Monoclinic Al2Ga2TeSe2S from first principles

This crystal was built from In4TeSe2S (Pm; itself made from InSe by substitution) by replacing In by Ga, then replacing 50% of the Ga by Al in an ordered pattern.

r2SCAN+D3(BJ): meta-GGA DFT (our DFT code), gave the structure
HSE06+D3(BJ): hybrid DFT (our DFT code), relaxed for itself

Computing times, on virtual CPUs of a shared AMD EPYC server
Method | k-points | One run
r2SCAN+D3(BJ) (our DFT code) | 4×7×3 | 74 s on 1 CPU
r2SCAN+D3(BJ) (VASP) | 4×7×3 | not given
MS2 (GPAW) | 4×7×3 | not given
mTASK (VASP) | 4×7×3 | not given
HISS+SOC (our DFT code) | 2×4×2 | 4.5 min on 2 CPUs
HSE06+D3(BJ) (our DFT code) | 3×4×2 | 93 s on 1 CPU
One run is the wall time to compute the 8-atom cell from scratch, at fixed geometry with those k-points, plus any analysis of its bands, orbitals and charges, which differs between methods. Semilocal runs correct the energies, forces and stresses of HSE06+D3(BJ) (our DFT code) for a coarse k-mesh, and a single run's time leaves them out.

Spin-orbit coupling is left out of the properties listed below, though the crystal holds Te. The formation energy's elemental references include the S8 molecule. HSE06+D3(BJ) (our DFT code): In tests on layered crystals, this functional made a layer's own lattice about 1% too small, and put the layers about 3% too close. The HSE06+D3(BJ) k-mesh is coarse, which can put its gap about 0.05 eV off.

The crystal is monoclinic (Pm). Its primitive cell in JSON:
{"lattice_angstrom": [[6.5416, 0.0, -0.0361], [0.0, 3.789, 0.0], [-2.2239, 0.0, 8.3035]], "species": ["S", "Se", "Se", "Ga", "Ga", "Al", "Al", "Te"], "fractional": [[0.8167, 0.0, 0.4345], [0.6188, 0.0, 0.8797], [0.1274, 0.5, 0.882], [0.0958, 0.0, 0.3036], [0.5139, 0.5, 0.0305], [0.9957, 0.0, 0.0042], [0.6241, 0.5, 0.3313], [0.323, 0.5, 0.4803]]}

Property | Method and value
Band gap (eV) | r2SCAN+D3(BJ) gives 1.48, HSE06+D3(BJ) gives 1.62
Formation energy (eV/atom) | r2SCAN+D3(BJ) gives −0.724, HSE06+D3(BJ) gives −0.698
Volume per atom (Å³) | r2SCAN+D3(BJ) gives 25.69, HSE06+D3(BJ) gives 24.48
Bulk modulus (GPa) | HSE06+D3(BJ) gives 35

In r2SCAN+D3(BJ) the valence edge is mainly Se p and Te p. mTASK in the program VASP disagrees on the band gap, giving 2.37 eV. rVV10 in our DFT code disagrees on the band gap, giving 0.90 eV.

At 0 K, r2SCAN+D3(BJ) finds no imaginary vibration at the zone centre. Its r2SCAN+D3(BJ) energy of mixing from Ga4TeSe2S and Al4TeSe2S in the Pm structure is −30 meV/atom.